Relaxed structures: TaNb2MoCo8

Biaxial strain was applied to TaNb2MoCo8 in the (0001) plane. Positive strain is tensile. Indices refer to the conventional cell of the ordered crystal (R3m). The atoms and the rest of the lattice relaxed, so that the only stress is the imposed one.

TaNb2MoCo8 (R3m), -2% biaxial strain in the (0001) plane, relaxed in PBEsol (VASP):
{"group": "R3m", "cell": {"a": 4.583, "c": 23.258}, "sites": [["Co", "3a", 0, 0, 0.312], ["Co", "3a", 0, 0, 0.812], ["Co", "9b", 0.0015, 0.5008, 0.5625], ["Co", "9b", 0.1676, 0.3352, 0.3953], ["Mo", "3a", 0, 0, 0.1287], ["Nb", "3a", 0, 0, 0.0059], ["Nb", "3a", 0, 0, 0.4957], ["Ta", "3a", 0, 0, 0.6221]]}

TaNb2MoCo8 (R3m), -1% biaxial strain in the (0001) plane, spin-polarized, relaxed in PBEsol (VASP):
{"group": "R3m", "cell": {"a": 4.629, "c": 23.082}, "sites": [["Co", "3a", 0, 0, 0.3118], ["Co", "3a", 0, 0, 0.8116], ["Co", "9b", 0.0029, 0.5014, 0.5627], ["Co", "9b", 0.1681, 0.3362, 0.3947], ["Mo", "3a", 0, 0, 0.1315], ["Nb", "3a", 0, 0, 0.0066], ["Nb", "3a", 0, 0, 0.4943], ["Ta", "3a", 0, 0, 0.6221]]}

TaNb2MoCo8 (R3m), +1% biaxial strain in the (0001) plane, spin-polarized, relaxed in PBEsol (VASP):
{"group": "R3m", "cell": {"a": 4.723, "c": 22.767}, "sites": [["Co", "3a", 0, 0, 0.1883], ["Co", "3a", 0, 0, 0.6882], ["Co", "9b", 0.0037, 0.5019, 0.9388], ["Co", "9b", 0.1684, 0.3368, 0.7705], ["Mo", "3a", 0, 0, 0.8678], ["Nb", "3a", 0, 0, 0.5064], ["Nb", "3a", 0, 0, 0.9936], ["Ta", "3a", 0, 0, 0.3776]]}

TaNb2MoCo8 (R3m), +2% biaxial strain in the (0001) plane, spin-polarized, relaxed in PBEsol (VASP):
{"group": "R3m", "cell": {"a": 4.77, "c": 22.615}, "sites": [["Co", "3a", 0, 0, 0.1882], ["Co", "3a", 0, 0, 0.6882], ["Co", "9b", 0.004, 0.502, 0.9389], ["Co", "9b", 0.1684, 0.3367, 0.7705], ["Mo", "3a", 0, 0, 0.868], ["Nb", "3a", 0, 0, 0.5064], ["Nb", "3a", 0, 0, 0.9938], ["Ta", "3a", 0, 0, 0.3773]]}

TaNb2MoCo8 (R3m), +2% biaxial strain in the (0001) plane, other dimensions held, spin-polarized, relaxed in PBEsol (VASP):
{"group": "R3m", "cell": {"a": 4.77, "c": 22.921}, "sites": [["Co", "3a", 0, 0, 0.1883], ["Co", "3a", 0, 0, 0.6883], ["Co", "9b", 0.0042, 0.5021, 0.939], ["Co", "9b", 0.1685, 0.337, 0.7705], ["Mo", "3a", 0, 0, 0.8671], ["Nb", "3a", 0, 0, 0.5069], ["Nb", "3a", 0, 0, 0.9931], ["Ta", "3a", 0, 0, 0.3776]]}
